Relaxed structures: NpSeO5

In a sheet of NpSeO5, every Se atom was replaced by S or Te. Each began in the structure of NpSeO5, and the atoms and the in-plane lattice relaxed within its symmetry.

A sheet of NpSeO5, spin-polarized, relaxed in SOGGA (VASP):
14
Lattice="9.4965 0 0 0 4.2066 0 0 0 16.5212" pbc="T T F"
O 5.437 2.078 6.63
O 8.808 2.078 6.63
Se 2.374 0.32 6.684
O 2.374 1.988 7.16
O 1.021 4.166 7.675
O 3.727 4.166 7.675
Np 0 2.103 8.261
Np 4.748 2.103 8.261
O 5.769 0.04 8.846
O 8.475 0.04 8.846
O 7.122 2.218 9.361
Se 7.122 3.886 9.837
O 0.689 2.129 9.891
O 4.06 2.129 9.891

A sheet of NpSO5, spin-polarized, relaxed in PBEsol (our DFT code):
14
Lattice="9.364 0 0 0 4.2718 0 0 0 16.201" pbc="T T F"
O 5.323 2.109 6.472
O 8.723 2.109 6.472
S 2.341 0.386 6.748
O 2.341 1.896 7.13
O 1.1 4.226 7.572
O 3.582 4.226 7.572
Np 0 2.136 8.1
Np 4.682 2.136 8.1
O 5.782 0.046 8.629
O 8.264 0.046 8.629
O 7.023 2.376 9.071
S 7.023 3.886 9.453
O 0.641 2.163 9.729
O 4.041 2.163 9.729

A sheet of NpSO5, spin-polarized, relaxed in SOGGA (VASP):
14
Lattice="9.2891 0 0 0 4.2437 0 0 0 16.201" pbc="T T F"
O 5.298 2.095 6.462
O 8.636 2.095 6.462
S 2.322 0.384 6.734
O 2.322 1.891 7.119
O 1.086 4.198 7.56
O 3.559 4.198 7.56
Np 0 2.122 8.1
Np 4.645 2.122 8.1
O 5.73 0.045 8.641
O 8.203 0.045 8.641
O 6.967 2.353 9.082
S 6.967 3.86 9.467
O 0.654 2.149 9.739
O 3.991 2.149 9.739

A sheet of NpSO5, spin-polarized, relaxed in r2SCAN (our DFT code):
14
Lattice="9.3391 0 0 0 4.3208 0 0 0 16.201" pbc="T T F"
O 5.348 2.136 6.495
O 8.661 2.136 6.495
S 2.335 0.393 6.724
O 2.335 1.9 7.09
O 1.102 4.279 7.539
O 3.568 4.279 7.539
Np 0 2.16 8.1
Np 4.67 2.16 8.1
O 5.771 0.042 8.661
O 8.237 0.042 8.661
O 7.004 2.421 9.111
S 7.004 3.928 9.477
O 0.678 2.184 9.706
O 3.991 2.184 9.706

A sheet of NpTeO5, spin-polarized, unstable to distortion according to a learned potential, relaxed in PBEsol (our DFT code):
14
Lattice="10.9339 0 0 0 3.9683 0 0 0 16.5098" pbc="T T F"
O 0.018 1.984 6.488
O 5.449 1.984 6.488
Te 2.733 0 7.039
O 2.733 1.984 7.569
O 1.27 0 8.241
O 4.197 0 8.241
O 6.737 0 8.268
O 9.664 0 8.268
Np 0 1.984 8.255
Np 5.467 1.984 8.255
O 8.2 1.984 8.941
Te 8.2 0 9.471
O 5.485 1.984 10.022
O 10.916 1.984 10.022

A sheet of NpTeO5, spin-polarized, unstable to distortion according to a learned potential, relaxed in SOGGA (VASP):
14
Lattice="10.9447 0 0 0 3.9287 0 0 0 16.5098" pbc="T T F"
O 0.09 1.964 6.477
O 5.383 1.964 6.477
Te 2.736 0 7.067
O 2.736 1.964 7.636
O 6.741 0 8.233
O 9.676 0 8.233
O 1.269 0 8.277
O 4.204 0 8.277
Np 0 1.964 8.255
Np 5.472 1.964 8.255
O 8.209 1.964 8.874
Te 8.209 0 9.442
O 5.562 1.964 10.033
O 10.855 1.964 10.033

A sheet of NpTeO5, spin-polarized, unstable to distortion according to a learned potential, relaxed in r2SCAN (our DFT code):
14
Lattice="10.8618 0 0 0 3.9847 0 0 0 16.5098" pbc="T T F"
O 5.623 1.992 6.514
O 10.67 1.992 6.514
Te 2.715 0 6.864
O 2.715 1.992 7.357
O 1.267 0 8.064
O 4.164 0 8.064
Np 0 1.992 8.255
Np 5.431 1.992 8.255
O 6.698 0 8.446
O 9.595 0 8.446
O 8.146 1.992 9.153
Te 8.146 0 9.646
O 0.192 1.992 9.995
O 5.239 1.992 9.995

A sheet of NpTeO5, spin-polarized, unstable to distortion according to a learned potential, relaxed in HSE06 (VASP):
14
Lattice="10.5442 0 0 0 3.9935 0 0 0 16.5098" pbc="T T F"
O 5.732 1.997 6.573
O 10.084 1.997 6.573
Te 2.636 0 6.673
O 2.636 1.997 7.117
O 1.197 0 7.855
O 4.075 0 7.855
Np 0 1.997 8.255
Np 5.272 1.997 8.255
O 6.469 0 8.655
O 9.347 0 8.655
O 7.908 1.997 9.392
Te 7.908 0 9.837
O 0.46 1.997 9.936
O 4.812 1.997 9.936
